Crystal record: Cs2CaMnF6 (P4/mmm)

The starting structure is that of K2MgCuF6 (P4/mmm), with Cu replaced by Mn, K replaced by Cs, and Mg replaced by Ca.

VASP relaxed the atoms and the lattice in PBE+U, with PBE PAW potentials (F, Ca_pv, Mn_pv, Cs_sv), a 520 eV cutoff, Gaussian smearing of 0.05 eV, U = 3.9 eV on Mn d and 4×4×3 k-points along the computed cell's own vectors. r2SCAN was run once at that geometry, with no U, from the same starting spins. The spins are collinear and spin–orbit coupling is left out, so no moment has an orbital part. An atom's moment is the part within a sphere round it, so the atoms' moments needn't add up to the cell's. In a test, such moments on V to Ni lay typically 0.2 to 0.4 μB from measured ordered moments. In a test, a search of spin orders like the one below ended with antiparallel spins for three in four known antiferromagnets, and with parallel ones for seven in eight ferromagnets.

Computing times, on virtual CPUs of a shared Intel Xeon server
Method | k-points | Work | Runs | Total CPU time
PBE+U (VASP) | 4×4×3 | 1 cell of 20 atoms, relaxed | 7 | 1.9 h
r2SCAN (VASP) | 4×4×3 | 1 cell of 20 atoms, fixed geometry | 1 | 62 min
A total includes any relaxation, mostly from another method's geometry, and further runs for band edges, spin states, other properties or references, whose cells and meshes can differ.

The PBE+U formation energy is against the pure elements, each relaxed by the same method but with no U on Mn. It includes the fitted corrections of Wang et al. (2021) that the Materials Project uses: −0.462 eV for each F and −1.668 eV for each Mn. In a test on known compounds, such values lay typically 0.05 eV per atom from measured enthalpies, and over 0.18 in one case of ten. It doesn't show whether the crystal is stable against other compounds.

The crystal is tetragonal (P4/mmm). Its 20-atom cell in extended XYZ format, in Å:
20
Lattice="-4.5042 -4.5042 0 -4.5042 4.5042 0 0 0 -8.9213" pbc="T T T"
F 0 0 -6.79
F 0 0 -2.131
F -4.504 -2.252 0
F -4.504 -2.252 -4.461
F -6.756 0 0
F -6.756 0 -4.461
F -4.504 0 -6.79
F -4.504 0 -2.131
F -4.504 2.252 0
F -4.504 2.252 -4.461
F -2.252 0 0
F -2.252 0 -4.461
Ca 0 0 -4.461
Ca -4.504 0 -4.461
Mn 0 0 0
Mn -4.504 0 0
Cs -2.252 -2.252 -6.756
Cs -2.252 -2.252 -2.165
Cs -2.252 2.252 -6.756
Cs -2.252 2.252 -2.165

Spin moments in μB, in the same order of atoms:
PBE+U: 0.02 0.02 0.00 0.00 0.00 0.00 −0.02 −0.02 0.00 0.00 0.00 0.00 0.00 0.00 4.67 −4.67 0.00 0.00 0.00 0.00
r2SCAN: 0.03 0.03 0.00 0.00 0.00 0.00 −0.03 −0.03 0.00 0.00 0.00 0.00 0.01 −0.01 4.62 −4.62 0.00 0.00 0.00 0.00

Property | Method and value
Net spin moment of the 20-atom cell | PBE+U gives 0.00 μB, r2SCAN gives 0.00 μB
Formation energy | PBE+U gives −3.378 eV/atom
Volume | PBE+U gives 18.10 Å³ per atom

In PBE+U the state given has antiparallel spins that cancel, and a gap at the computed k-points. Its spins started with sizes of 5 μB on Mn. The cell was doubled to hold this order. The crystal was first relaxed from a start with parallel spins, and two other patterns of signs were then tried at that geometry. The lower lay 8 meV per atom of Mn below the first state, so it was relaxed in its turn and is the one given. The first had parallel spins, with a net moment of 10.00 μB for this cell. So small a difference leaves the true order open. The relaxation kept the symmetry of the atoms and their starting spins. Any distortions of under 0.02 Å were then averaged out.